Magnetic moments of Cr2S3O10 (P21/m)

The starting structure is that of Co2P3O10 (P21/m), with Co replaced by Cr, and P replaced by S.

Method
VASP relaxed the atoms and the lattice in PBE+U, with PBE PAW potentials (O, S, Cr_pv), a 520 eV cutoff, Gaussian smearing of 0.05 eV, U = 3.7 eV on Cr d and 5×3×2 k-points along the computed cell's own vectors. r2SCAN was run once at that geometry, with no U, from the same starting spins. Its potential for Cr has the 3p shell in the core. The spins are collinear and spin–orbit coupling is left out, so no moment has an orbital part. An atom's moment is the part within a sphere round it, so the atoms' moments needn't add up to the cell's. In a test, such moments on V to Ni lay typically 0.2 to 0.4 μB from measured ordered moments. In a test, a search of spin orders like the one below ended with antiparallel spins for three in four known antiferromagnets, and with parallel ones for seven in eight ferromagnets.

Computing times, on virtual CPUs of a shared server
Method | k-points | Work | Runs | Total CPU time
PBE+U (VASP) | 5×3×2 | 1 cell of 30 atoms, relaxed | 8 | 3.4 h
r2SCAN (VASP) | 5×3×2 | 1 cell of 30 atoms, fixed geometry | 1 | 56 min
A total includes any relaxation, mostly from another method's geometry, and further runs for band edges, spin states, other properties or references, whose cells and meshes can differ.

The atoms moved far, or the cell changed much in shape, as it relaxed. So its bonds may not be those of the starting structure. The PBE+U formation energy is against the pure elements, each relaxed by the same method but with no U on Cr. It includes the fitted corrections of Wang et al. (2021) that the Materials Project uses: −0.687 eV for each O and −1.999 eV for each Cr. In a test on known compounds, such values lay typically 0.05 eV per atom from measured enthalpies, and over 0.18 in one case of ten. It doesn't show whether the crystal is stable against other compounds.

Structure
The crystal is monoclinic (P21/m). Its 30-atom cell in JSON:
{"lattice_angstrom": [[4.7772, 0.0, -1.1915], [0.0, 8.5521, 0.0], [-3.5263, 0.0, 11.6186]], "species": ["O", "O", "O", "O", "O", "O", "O", "O", "O", "O", "O", "O", "O", "O", "O", "O", "O", "O", "O", "O", "S", "S", "S", "S", "S", "S", "Cr", "Cr", "Cr", "Cr"], "fractional": [[0.5549, 0.75, 0.6689], [0.757, 0.6084, 0.5494], [0.243, 0.3916, 0.4506], [0.7021, 0.3939, 0.7911], [0.7378, 0.25, 0.5673], [0.1884, 0.75, 0.0164], [0.7222, 0.75, 0.207], [0.2979, 0.6061, 0.2089], [0.269, 0.8942, 0.8296], [0.2622, 0.75, 0.4327], [0.731, 0.3942, 0.1704], [0.8116, 0.25, 0.9836], [0.243, 0.1084, 0.4506], [0.4451, 0.25, 0.3311], [0.757, 0.8916, 0.5494], [0.269, 0.6058, 0.8296], [0.2778, 0.25, 0.793], [0.7021, 0.1061, 0.7911], [0.2979, 0.8939, 0.2089], [0.731, 0.1058, 0.1704], [0.5861, 0.25, 0.0992], [0.3622, 0.75, 0.1602], [0.4139, 0.75, 0.9008], [0.5907, 0.75, 0.5581], [0.4093, 0.25, 0.4419], [0.6378, 0.25, 0.8398], [0.0185, 0.942, 0.3113], [0.9815, 0.058, 0.6887], [0.0185, 0.558, 0.3113], [0.9815, 0.442, 0.6887]]}

Spin moments in μB, in the same order of atoms:
PBE+U: 0.00 −0.01 0.01 0.02 0.00 0.00 0.00 −0.02 0.02 0.00 0.02 0.00 −0.01 0.00 0.01 −0.02 0.00 −0.02 0.02 −0.02 0.00 0.00 0.00 0.00 0.00 0.00 3.76 −3.76 −3.76 3.76
r2SCAN: 0.00 −0.01 0.01 0.02 0.00 0.00 0.00 −0.02 0.03 0.00 0.03 0.00 −0.01 0.00 0.01 −0.03 0.00 −0.02 0.02 −0.03 0.00 0.00 0.00 0.00 0.00 0.00 3.72 −3.72 −3.72 3.72

Results
Property | Method and value
Net spin moment of the 30-atom cell | PBE+U gives 0.00 μB, r2SCAN gives 0.00 μB
Formation energy | PBE+U gives −1.846 eV/atom
Volume | PBE+U gives 14.63 Å³ per atom

In PBE+U the state given has antiparallel spins that cancel, and a gap at the computed k-points. Its spins started with sizes of 4 μB on Cr. The crystal was first relaxed from a start with parallel spins, and two other patterns of signs were then tried at that geometry. The lower lay 4 meV per atom of Cr below the first state, so it was relaxed in its turn and is the one given. The first had parallel spins, with a net moment of 16.00 μB for this cell. So small a difference leaves the true order open. The relaxation kept the symmetry of the atoms and their starting spins. Any distortions of under 0.02 Å were then averaged out.